Computed properties of ScCu2GeP (I4mm)

This crystal was modelled from YRu2GeP (I4mm) by replacing Ru by Cu, then replacing Y by Sc.

Our DFT code relaxed the cell in PBEsol, with our DFT code's soft PAW datasets, plane waves to 420 eV, Gaussian smearing of 0.1 eV. A copy was also relaxed with the machine-learned potential PET-OMat-S, r2SCAN (VASP) and MS-B86bl (VASP).

Computing times, on virtual CPUs of a shared AMD EPYC server
Method | k-points | One run
PBEsol (our DFT code) | 10×10×10 | 41 s on 1 CPU
r2SCAN (VASP) | 10×10×10 | not given
MS-B86bl (VASP) | 10×10×10 | not given
HSE06 (our DFT code) | 8×8×8 | 2.8 min on 4 CPUs
HSEsol (our DFT code) | 8×8×8 | 2.7 min on 4 CPUs
PET-OMat-S | n/a | under 1 s on 1 CPU
One run is the wall time to compute the 5-atom cell from scratch, at fixed geometry with those k-points, plus any analysis of its bands, orbitals and charges, which differs between methods.

The formation energy's elemental references include orthorhombic P. MS-B86bl is a meta-GGA “made simple”, meant for molecules on metals. The density of states is a broadened average over interpolated bands, and can be 20% or more from the value at the Fermi level itself.

Method | Formation energy (eV/atom) | Volume per atom (Å³) | Bulk modulus (GPa) | Density of states at E_F (states/eV per atom)
PBEsol | −0.499 | 14.57 | n/a | 0.47
PET-OMat-S | −0.451 | 15.09 | 109 | n/a
r2SCAN | −0.480 | 14.89 | n/a | 0.46
MS-B86bl | n/a | 14.95 | n/a | 0.47

It has no band gap in PBEsol. It has none in HSE06 or HSEsol either.

At 0 K, PET-OMat-S finds no imaginary vibration in a supercell of 40 atoms.

The crystal is tetragonal (I4mm). Its primitive cell in POSCAR format:
ScCu2GeP
1.0
0 -3.7436 0
-3.7436 0 0
1.8718 -1.8718 -5.1969
P Ge Sc Cu
1 1 1 2
Direct
0.612 0.388 0.7761
0.3878 0.6122 0.2244
0.0069 0.9931 0.9863
0.7436 0.7564 0.5129
0.2436 0.2564 0.5129